Orthorhombic CaPtZn3 from first principles

The starting structure is a calculated one from the Alexandria database (agm003718894).

r2SCAN: meta-GGA DFT (our DFT code), gave the structure
PBEsol: plane-wave DFT (our DFT code), relaxed for itself
PET-OMAD-S: machine-learned potential, relaxed for itself

Computing times, on virtual CPUs of a shared AMD EPYC server
Method | k-points | One run
r2SCAN (our DFT code) | 6×6×5 | 74 s on 1 CPU
r2SCAN (VASP) | 6×6×5 | not given
PBEsol (our DFT code) | 6×6×5 | 52 s on 1 CPU
r2SCAN+SOC (our DFT code) | 6×6×5 | 64 s on 2 CPUs
HSE06 (our DFT code) | 6×6×5 | 58 s on 6 CPUs
PET-OMAD-S | n/a | under 1 s on 1 CPU
One run is the wall time to compute the 10-atom cell from scratch, at fixed geometry with those k-points, plus any analysis of its bands, orbitals and charges, which differs between methods.

The density of states is a broadened average over interpolated bands, and can be 20% or more from the value at the Fermi level itself.

Property | r2SCAN | PBEsol | PET-OMAD-S
Formation energy (eV/atom) | −0.520 | −0.445 | −0.451
Volume per atom (Å³) | 18.57 | 18.22 | 18.15
Bulk modulus (GPa) | n/a | 80 | 79
Density of states at E_F (states/eV per atom) | 0.33 | 0.36 | n/a
Shear modulus (GPa) | n/a | 18 | 20
Debye temperature from elasticity (K) | n/a | 194 | 205
Highest phonon at Γ (cm⁻¹) | n/a | 228 | 226

It has no band gap in r2SCAN. It has none in HSE06 either.

At 0 K, PBEsol finds no imaginary vibration at the zone centre.

The crystal is orthorhombic (Cmcm). Its primitive cell in extended XYZ format, in Å:
10
Lattice="2.9231 -5.5088 0 2.9231 5.5088 0 0 0 5.7675" pbc="T T T"
Ca 2.923 -2.788 1.442
Ca 2.923 2.788 4.326
Zn 2.923 1.562 1.442
Zn 2.923 -1.562 4.326
Zn 1.495 0 0
Zn 4.351 0 0
Zn 4.351 0 2.884
Zn 1.495 0 2.884
Pt 2.923 4.032 1.442
Pt 2.923 -4.032 4.326